Relaxed structures: Mg2P2O7

Films of Mg2P2O7 with (110) faces were cut to different thicknesses. Each has the bulk's composition, and bare surfaces. The in-plane lattice was held at the bulk's, and all atoms relaxed.

The (110) surface of Mg2P2O7 (C2/m), 5.0 Å film, relaxed in PBEsol (Quantum ESPRESSO):
11
Lattice="4.5154 -0.0019 0 -0.752 5.2148 0 0 0 16.8296" pbc="T T F"
O 2.806 2.201 6.436
O -0.047 4.217 6.468
Mg 1.535 0.754 7.029
P 3.791 3.068 7.209
O 0.286 2.1 7.906
O 3.014 3.787 8.415
O 1.979 0.262 8.923
P 2.238 4.507 9.621
Mg 0.73 1.608 9.801
O 3.974 0.159 10.394
O 1.56 3.36 10.361

The (110) surface of Mg2P2O7 (C2/m), 10.0 Å film, relaxed in PBEsol (Quantum ESPRESSO):
22
Lattice="4.5154 -0.0019 0 -0.752 5.2148 0 0 0 21.8336" pbc="T T F"
O 2.851 2.171 6.37
O -0.183 4.311 6.659
Mg 1.478 0.851 7.063
P 3.718 3.053 7.262
O 0.241 2.156 7.999
O 2.699 3.535 8.423
O 2.191 0.481 8.862
P 2.25 4.579 9.534
Mg 0.761 1.759 9.994
O 3.488 5.16 10.212
O 1.406 3.693 10.455
O 3.873 2.457 11.379
O 1.791 0.99 11.621
Mg 0.003 4.393 11.84
P 3.029 1.571 12.299
O 3.84 0.454 12.971
O 2.58 2.614 13.411
O 0.523 3.996 13.835
P 1.561 3.097 14.572
Mg 0.038 0.085 14.77
O 0.947 1.841 15.174
O 2.428 3.978 15.464

The (110) surface of Mg2P2O7 (C2/m), 15.0 Å film, relaxed in PBEsol (Quantum ESPRESSO):
33
Lattice="4.5154 -0.0019 0 -0.752 5.2148 0 0 0 26.8376" pbc="T T F"
O 2.85 2.162 6.369
O -0.193 4.297 6.648
Mg 1.482 0.83 7.039
P 3.726 3.035 7.259
O 0.26 2.137 7.978
O 2.746 3.494 8.461
O 2.198 0.437 8.818
P 2.25 4.561 9.533
Mg 0.754 1.759 9.981
O 3.474 5.172 10.223
O 1.398 3.669 10.444
O 1.872 0.923 11.494
O 3.875 2.503 11.506
Mg 0.012 4.437 11.854
P 3.016 1.522 12.308
O 3.87 0.472 13.027
O 2.265 2.362 13.419
O 0.66 4.252 13.811
P 1.514 3.202 14.53
Mg 0.003 0.289 14.983
O 0.655 2.221 15.332
O 2.658 3.801 15.343
O 3.132 1.055 16.393
O 0.304 4.767 16.615
Mg 3.776 2.965 16.857
P 2.281 0.163 17.305
O 2.332 4.287 18.019
O 1.785 1.23 18.377
O -0.246 2.589 18.86
P 0.805 1.689 19.579
Mg 3.048 3.894 19.798
O 0.208 0.429 20.189
O 1.68 2.562 20.468
